Computed properties of Y2Hg2In (P4/mbm)

This crystal was modelled from Y2Au2In (P4/mbm) by replacing Au by Hg.

The geometry is from r2SCAN (VASP, 450 eV cutoff) under symmetry constraints. Single-point runs followed with the hybrid HSE06 (VASP). Values from PBEsol (Quantum ESPRESSO) and the machine-learned potential PET-OMAD-S follow a separate relaxation.

Computing times, on virtual CPUs of a shared AMD EPYC server
Method | k-points | One run
r2SCAN (VASP) | 4×4×8 | not given
r2SCAN (GPAW) | 4×4×8 | 3.2 min on 8 CPUs
PBEsol (Quantum ESPRESSO) | 4×4×8 | not given
v2-sregTM (VASP) | 4×4×8 | not given
LAK (VASP) | 4×4×8 | not given
HSE06 (VASP) | 4×4×8 | not given
N12-SX (VASP) | 4×4×8 | not given
PET-OMAD-S | n/a | under 1 s on 1 CPU
One run is the wall time to compute the 10-atom cell from scratch, at fixed geometry with those k-points, plus any analysis of its bands, orbitals and charges, which differs between methods. HSE06 (VASP) takes its exact exchange from every second k-point along each axis. N12-SX (VASP) takes its exact exchange from every second k-point along each axis.

HSE06 tends to make a metal's bands too wide and its moments too large, so a GGA is often nearer to measurement. The density of states is a broadened average over interpolated bands, and can be 20% or more from the value at the Fermi level itself.

Property | Method and value
Formation energy (eV/atom) | r2SCAN gives −0.584, PBEsol gives −0.574, PET-OMAD-S gives −0.579
Volume per atom (Å³) | r2SCAN gives 25.45, PBEsol gives 24.60, PET-OMAD-S gives 24.63
Bulk modulus (GPa) | PET-OMAD-S gives 67
Density of states at E_F (states/eV per atom) | r2SCAN gives 0.57, HSE06 gives 0.46, PBEsol gives 0.64

It has no band gap in r2SCAN, and the states at the Fermi level are mainly Y d and Hg p. It has none in HSE06 or N12-SX either.

At 0 K, PET-OMAD-S finds no imaginary vibration in a supercell of 20 atoms.

The crystal is tetragonal (P4/mbm). Its primitive cell in extended XYZ format, in Å:
10
Lattice="7.9204 0 0 0 7.9204 0 0 0 4.0569" pbc="T T T"
Y 1.354 5.315 0
Y 6.566 2.606 0
Y 2.606 1.354 0
Y 5.315 6.566 0
In 0 0 2.028
In 3.96 3.96 2.028
Hg 2.931 6.891 2.028
Hg 4.99 1.029 2.028
Hg 1.029 2.931 2.028
Hg 6.891 4.99 2.028